Crystal record: NiTa2O6 (C2/m)

This crystal was derived from CuV2O6 (P-1) by replacing Cu by Ni, then replacing V by Ta.

How was it computed?
The geometry is from PBEsol (our DFT code, 420 eV cutoff) under symmetry constraints. Values from the hybrid HSE06 (our DFT code) follow a separate relaxation.

Computing times, on virtual CPUs of a shared AMD EPYC server
Method | k-points | One run
PBEsol (our DFT code) | 8×8×4 | 54 s on 1 CPU
r2SCAN (our DFT code) | 8×8×4 | 43 s on 1 CPU
TASK (GPAW) | 8×8×4 | not given
LC-ωPBE (VASP) | 5×5×2 | not given
HSE06 (our DFT code) | 6×6×3 | 92 s on 2 CPUs
PBEsol+DMFT (w2dynamics) | 10×10×6 | not given
One run is the wall time to compute the 9-atom cell from scratch, at fixed geometry with those k-points, plus any analysis of its bands, orbitals and charges, which differs between methods. Semilocal runs correct the energies, forces and stresses of HSE06 (our DFT code) for a coarse k-mesh, and a single run's time leaves them out. DMFT's k-points and times are for primitive cells, which can have fewer atoms, and one run covers its bands and all the iterations of its loop.

An atom moved by 1.1 Å as the cell relaxed, so its bonds may not be those that it was built with. The cell's proportions changed by 58% as it relaxed. A machine-learned potential finds that this structure, once disturbed, distorts and gains at least 12 meV per atom. The HSE06 k-mesh is coarse, which can put its gap about 0.05 eV off. Bulk NiTa2O6 was computed with parallel spins. At its relaxed geometry under PBEsol, the lower of two antiparallel starts ends within 15 meV per magnetic atom, so the true order is left open.

Where are the atoms?
The crystal is monoclinic (C2/m). Its primitive cell in POSCAR format:
NiTa2O6
1.0
3.715 0.1612 -0.1753
1.6696 4.9374 0.3957
0.1931 2.1937 6.1108
O Ta Ni
6 2 1
Direct
0.0116 0.9767 0.7084
0.9884 0.0233 0.2916
0.3527 0.2946 0.916
0.6473 0.7054 0.084
0.3044 0.3912 0.434
0.6956 0.6088 0.5661
0.1821 0.6358 0.6475
0.8179 0.3642 0.3525
0 0 0

What is known of its stability?
At 0 K, PBEsol finds it unstable, with imaginary vibration at the zone centre (down to 135i cm⁻¹).

What does the calculation predict?
Property | PBEsol | HSE06
Band gap (eV) | 0.60 | 4.48
Formation energy (eV/atom) | −2.285 | −2.553
Spin moment per atom (μB) | 0.22 | 0.22
Volume per atom (Å³) | 11.86 | 12.15

In PBEsol the valence edge is mainly O p and Ni d; the conduction edge is mainly Ni d. LC-ωPBE typically makes a semiconductor's gap 4.5 eV too wide. The hybrid LC-ωPBE in the program VASP disagrees on the band gap, giving 9.70 eV. Dynamical mean-field theory (PBEsol+DMFT in w2dynamics; U = 8.9 eV and J = 0.93 eV on Ni d; a static U of 8 eV on O p) describes the paramagnet at 600 K. Such results depend on U and J, and a gap is typically 0.6 eV off. The paramagnet is an insulator, whose states are 70% Ni d just below the gap and 7% just above. It has a gap of about 3.9 eV and unscreened d moments of up to 1.9 μB.

What has been measured?
A sample of this composition has been made, with a cell that fits P42/mnm (quoted by Law et al., 2014).